Relaxed structures: Ta3Mn3Ir3Al2Tl

Biaxial strain was applied to Ta3Mn3Ir3Al2Tl in the (001) plane. Positive strain is tensile. The atoms and the rest of the lattice relaxed, so that the only stress is the imposed one.

Ta3Mn3Ir3Al2Tl (Imm2), relaxed in r2SCAN+rVV10+SOC:
{"group": "Imm2", "cell": {"a": 4.337, "b": 13.012, "c": 6.166}, "sites": [["Al", "4d", 0, 0.1676, 0.5002], ["Ir", "2a", 0, 0, 0.2684], ["Ir", "4d", 0, 0.3278, 0.2415], ["Mn", "2a", 0, 0, 0.7382], ["Mn", "4d", 0, 0.3291, 0.756], ["Ta", "2b", 0, 0.5, 0.0024], ["Ta", "4d", 0, 0.1664, 0.9981], ["Tl", "2b", 0, 0.5, 0.4996]]}

Ta3Mn3Ir3Al2Tl (Imm2), -0.75% biaxial strain in the (001) plane, relaxed in r2SCAN:
{"group": "Imm2", "cell": {"a": 4.319, "b": 12.958, "c": 6.231}, "sites": [["Al", "4d", 0, 0.1677, 0.5001], ["Ir", "2a", 0, 0, 0.2694], ["Ir", "4d", 0, 0.3278, 0.2409], ["Mn", "2a", 0, 0, 0.7372], ["Mn", "4d", 0, 0.3291, 0.7566], ["Ta", "2b", 0, 0.5, 0.0025], ["Ta", "4d", 0, 0.1665, 0.9979], ["Tl", "2b", 0, 0.5, 0.4997]]}

Ta3Mn3Ir3Al2Tl (Imm2), -0.75% biaxial strain in the (001) plane, relaxed in PBEsol:
{"group": "Imm2", "cell": {"a": 4.298, "b": 12.893, "c": 6.207}, "sites": [["Al", "4d", 0, 0.332, 0.4998], ["Ir", "2b", 0, 0.5, 0.7306], ["Ir", "4d", 0, 0.1723, 0.7593], ["Mn", "2b", 0, 0.5, 0.2639], ["Mn", "4d", 0, 0.1711, 0.2428], ["Ta", "2a", 0, 0, 0.9968], ["Ta", "4d", 0, 0.3341, 0.0024], ["Tl", "2a", 0, 0, 0.5002]]}

Ta3Mn3Ir3Al2Tl (Imm2), -0.75% biaxial strain in the (001) plane, relaxed in r2SCAN+rVV10+SOC:
{"group": "Imm2", "cell": {"a": 4.304, "b": 12.915, "c": 6.211}, "sites": [["Al", "4d", 0, 0.3322, 0.4998], ["Ir", "2b", 0, 0.5, 0.7311], ["Ir", "4d", 0, 0.1721, 0.7589], ["Mn", "2b", 0, 0.5, 0.2628], ["Mn", "4d", 0, 0.1708, 0.2434], ["Ta", "2a", 0, 0, 0.9974], ["Ta", "4d", 0, 0.3338, 0.002], ["Tl", "2a", 0, 0, 0.5003]]}

Ta3Mn3Ir3Al2Tl (Imm2), -0.75% biaxial strain in the (001) plane, relaxed in HSE06:
{"group": "Imm2", "cell": {"a": 4.315, "b": 12.946, "c": 6.22}, "sites": [["Al", "4d", 0, 0.3325, 0.5], ["Ir", "2b", 0, 0.5, 0.7314], ["Ir", "4d", 0, 0.172, 0.7586], ["Mn", "2b", 0, 0.5, 0.2621], ["Mn", "4d", 0, 0.1706, 0.2437], ["Ta", "2a", 0, 0, 0.9984], ["Ta", "4d", 0, 0.3331, 0.0016], ["Tl", "2a", 0, 0, 0.5003]]}

Ta3Mn3Ir3Al2Tl (Imm2), -0.75% biaxial strain in the (001) plane, relaxed in HISS:
{"group": "Imm2", "cell": {"a": 4.307, "b": 12.921, "c": 6.206}, "sites": [["Al", "4d", 0, 0.3326, 0.5001], ["Ir", "2b", 0, 0.5, 0.7319], ["Ir", "4d", 0, 0.1719, 0.7583], ["Mn", "2b", 0, 0.5, 0.2616], ["Mn", "4d", 0, 0.1703, 0.244], ["Ta", "2a", 0, 0, 0.9988], ["Ta", "4d", 0, 0.3329, 0.0013], ["Tl", "2a", 0, 0, 0.5003]]}

Ta3Mn3Ir3Al2Tl (Imm2), -1.5% biaxial strain in the (001) plane, relaxed in r2SCAN:
{"group": "Imm2", "cell": {"a": 4.286, "b": 12.86, "c": 6.277}, "sites": [["Al", "4d", 0, 0.1679, 0.5001], ["Ir", "2a", 0, 0, 0.2699], ["Ir", "4d", 0, 0.3279, 0.2404], ["Mn", "2a", 0, 0, 0.7363], ["Mn", "4d", 0, 0.3292, 0.7573], ["Ta", "2b", 0, 0.5, 0.0026], ["Ta", "4d", 0, 0.1663, 0.9978], ["Tl", "2b", 0, 0.5, 0.4998]]}

Ta3Mn3Ir3Al2Tl (Imm2), -1.5% biaxial strain in the (001) plane, relaxed in PBEsol:
{"group": "Imm2", "cell": {"a": 4.266, "b": 12.796, "c": 6.258}, "sites": [["Al", "4d", 0, 0.1682, 0.5002], ["Ir", "2a", 0, 0, 0.2701], ["Ir", "4d", 0, 0.3278, 0.2402], ["Mn", "2a", 0, 0, 0.7351], ["Mn", "4d", 0, 0.329, 0.7579], ["Ta", "2b", 0, 0.5, 0.0033], ["Ta", "4d", 0, 0.1657, 0.9975], ["Tl", "2b", 0, 0.5, 0.4999]]}

Ta3Mn3Ir3Al2Tl (Imm2), -1.5% biaxial strain in the (001) plane, relaxed in r2SCAN+rVV10+SOC:
{"group": "Imm2", "cell": {"a": 4.272, "b": 12.817, "c": 6.258}, "sites": [["Al", "4d", 0, 0.168, 0.5002], ["Ir", "2a", 0, 0, 0.2694], ["Ir", "4d", 0, 0.328, 0.2406], ["Mn", "2a", 0, 0, 0.7363], ["Mn", "4d", 0, 0.3293, 0.7572], ["Ta", "2b", 0, 0.5, 0.0027], ["Ta", "4d", 0, 0.166, 0.9979], ["Tl", "2b", 0, 0.5, 0.4997]]}

Ta3Mn3Ir3Al2Tl (Imm2), -1.5% biaxial strain in the (001) plane, relaxed in HSE06:
{"group": "Imm2", "cell": {"a": 4.282, "b": 12.848, "c": 6.263}, "sites": [["Al", "4d", 0, 0.3323, 0.5], ["Ir", "2b", 0, 0.5, 0.7311], ["Ir", "4d", 0, 0.1719, 0.7589], ["Mn", "2b", 0, 0.5, 0.2631], ["Mn", "4d", 0, 0.1704, 0.2431], ["Ta", "2a", 0, 0, 0.9982], ["Ta", "4d", 0, 0.3333, 0.0017], ["Tl", "2a", 0, 0, 0.5002]]}

Ta3Mn3Ir3Al2Tl (Imm2), -1.5% biaxial strain in the (001) plane, relaxed in HISS:
{"group": "Imm2", "cell": {"a": 4.274, "b": 12.823, "c": 6.248}, "sites": [["Al", "4d", 0, 0.1676, 0.4999], ["Ir", "2a", 0, 0, 0.2684], ["Ir", "4d", 0, 0.3281, 0.2414], ["Mn", "2a", 0, 0, 0.7374], ["Mn", "4d", 0, 0.3298, 0.7566], ["Ta", "2b", 0, 0.5, 0.0013], ["Ta", "4d", 0, 0.1669, 0.9986], ["Tl", "2b", 0, 0.5, 0.4997]]}

Ta3Mn3Ir3Al2Tl (Imm2), -2.25% biaxial strain in the (001) plane, relaxed in r2SCAN:
{"group": "Imm2", "cell": {"a": 4.253, "b": 12.762, "c": 6.327}, "sites": [["Al", "4d", 0, 0.1681, 0.5001], ["Ir", "2a", 0, 0, 0.2704], ["Ir", "4d", 0, 0.328, 0.2399], ["Mn", "2a", 0, 0, 0.7353], ["Mn", "4d", 0, 0.3293, 0.758], ["Ta", "2b", 0, 0.5, 0.0027], ["Ta", "4d", 0, 0.1661, 0.9978], ["Tl", "2b", 0, 0.5, 0.4998]]}

Ta3Mn3Ir3Al2Tl (Imm2), -2.25% biaxial strain in the (001) plane, relaxed in PBEsol:
{"group": "Imm2", "cell": {"a": 4.233, "b": 12.699, "c": 6.315}, "sites": [["Al", "4d", 0, 0.1685, 0.5002], ["Ir", "2a", 0, 0, 0.2708], ["Ir", "4d", 0, 0.328, 0.2396], ["Mn", "2a", 0, 0, 0.7341], ["Mn", "4d", 0, 0.3292, 0.7587], ["Ta", "2b", 0, 0.5, 0.0034], ["Ta", "4d", 0, 0.1655, 0.9974], ["Tl", "2b", 0, 0.5, 0.5]]}

Ta3Mn3Ir3Al2Tl (Imm2), -2.25% biaxial strain in the (001) plane, relaxed in r2SCAN+rVV10+SOC:
{"group": "Imm2", "cell": {"a": 4.239, "b": 12.719, "c": 6.309}, "sites": [["Al", "4d", 0, 0.1682, 0.5001], ["Ir", "2a", 0, 0, 0.2699], ["Ir", "4d", 0, 0.3281, 0.2402], ["Mn", "2a", 0, 0, 0.7353], ["Mn", "4d", 0, 0.3295, 0.7579], ["Ta", "2b", 0, 0.5, 0.0028], ["Ta", "4d", 0, 0.1658, 0.9979], ["Tl", "2b", 0, 0.5, 0.4998]]}

Ta3Mn3Ir3Al2Tl (Imm2), -2.25% biaxial strain in the (001) plane, relaxed in HSE06:
{"group": "Imm2", "cell": {"a": 4.249, "b": 12.75, "c": 6.31}, "sites": [["Al", "4d", 0, 0.3322, 0.5], ["Ir", "2b", 0, 0.5, 0.7307], ["Ir", "4d", 0, 0.1719, 0.7592], ["Mn", "2b", 0, 0.5, 0.2641], ["Mn", "4d", 0, 0.1703, 0.2424], ["Ta", "2a", 0, 0, 0.9981], ["Ta", "4d", 0, 0.3334, 0.0018], ["Tl", "2a", 0, 0, 0.5002]]}

Ta3Mn3Ir3Al2Tl (Imm2), -2.25% biaxial strain in the (001) plane, relaxed in HISS:
{"group": "Imm2", "cell": {"a": 4.242, "b": 12.726, "c": 6.294}, "sites": [["Al", "4d", 0, 0.1677, 0.4999], ["Ir", "2a", 0, 0, 0.2687], ["Ir", "4d", 0, 0.3282, 0.2411], ["Mn", "2a", 0, 0, 0.7364], ["Mn", "4d", 0, 0.33, 0.7573], ["Ta", "2b", 0, 0.5, 0.0014], ["Ta", "4d", 0, 0.1668, 0.9986], ["Tl", "2b", 0, 0.5, 0.4997]]}

Ta3Mn3Ir3Al2Tl (Imm2), -2.25% biaxial strain in the (001) plane, other dimensions held, relaxed in r2SCAN:
{"group": "Imm2", "cell": {"a": 4.253, "b": 12.762, "c": 6.187}, "sites": [["Al", "4d", 0, 0.168, 0.5002], ["Ir", "2a", 0, 0, 0.2695], ["Ir", "4d", 0, 0.3278, 0.2407], ["Mn", "2a", 0, 0, 0.7364], ["Mn", "4d", 0, 0.3292, 0.757], ["Ta", "2b", 0, 0.5, 0.0029], ["Ta", "4d", 0, 0.1659, 0.9979], ["Tl", "2b", 0, 0.5, 0.4997]]}

Ta3Mn3Ir3Al2Tl (Imm2), -2.25% biaxial strain in the (001) plane, other dimensions held, relaxed in PBEsol:
{"group": "Imm2", "cell": {"a": 4.233, "b": 12.699, "c": 6.161}, "sites": [["Al", "4d", 0, 0.1683, 0.5002], ["Ir", "2a", 0, 0, 0.2696], ["Ir", "4d", 0, 0.3278, 0.2405], ["Mn", "2a", 0, 0, 0.7354], ["Mn", "4d", 0, 0.3291, 0.7576], ["Ta", "2b", 0, 0.5, 0.0035], ["Ta", "4d", 0, 0.1653, 0.9976], ["Tl", "2b", 0, 0.5, 0.4998]]}

Ta3Mn3Ir3Al2Tl (Imm2), -2.25% biaxial strain in the (001) plane, other dimensions held, relaxed in r2SCAN+rVV10+SOC:
{"group": "Imm2", "cell": {"a": 4.239, "b": 12.719, "c": 6.166}, "sites": [["Al", "4d", 0, 0.1681, 0.5002], ["Ir", "2a", 0, 0, 0.2691], ["Ir", "4d", 0, 0.3279, 0.2408], ["Mn", "2a", 0, 0, 0.7364], ["Mn", "4d", 0, 0.3293, 0.757], ["Ta", "2b", 0, 0.5, 0.0029], ["Ta", "4d", 0, 0.1656, 0.998], ["Tl", "2b", 0, 0.5, 0.4996]]}

Ta3Mn3Ir3Al2Tl (Imm2), -2.25% biaxial strain in the (001) plane, other dimensions held, relaxed in HSE06:
{"group": "Imm2", "cell": {"a": 4.249, "b": 12.75, "c": 6.178}, "sites": [["Al", "4d", 0, 0.3322, 0.5], ["Ir", "2b", 0, 0.5, 0.7314], ["Ir", "4d", 0, 0.172, 0.7587], ["Mn", "2b", 0, 0.5, 0.263], ["Mn", "4d", 0, 0.1705, 0.2433], ["Ta", "2a", 0, 0, 0.998], ["Ta", "4d", 0, 0.3337, 0.0017], ["Tl", "2a", 0, 0, 0.5003]]}

Ta3Mn3Ir3Al2Tl (Imm2), -2.25% biaxial strain in the (001) plane, other dimensions held, relaxed in HISS:
{"group": "Imm2", "cell": {"a": 4.242, "b": 12.726, "c": 6.165}, "sites": [["Al", "4d", 0, 0.1677, 0.5], ["Ir", "2a", 0, 0, 0.2681], ["Ir", "4d", 0, 0.3281, 0.2416], ["Mn", "2a", 0, 0, 0.7375], ["Mn", "4d", 0, 0.3297, 0.7564], ["Ta", "2b", 0, 0.5, 0.0016], ["Ta", "4d", 0, 0.1665, 0.9986], ["Tl", "2b", 0, 0.5, 0.4997]]}
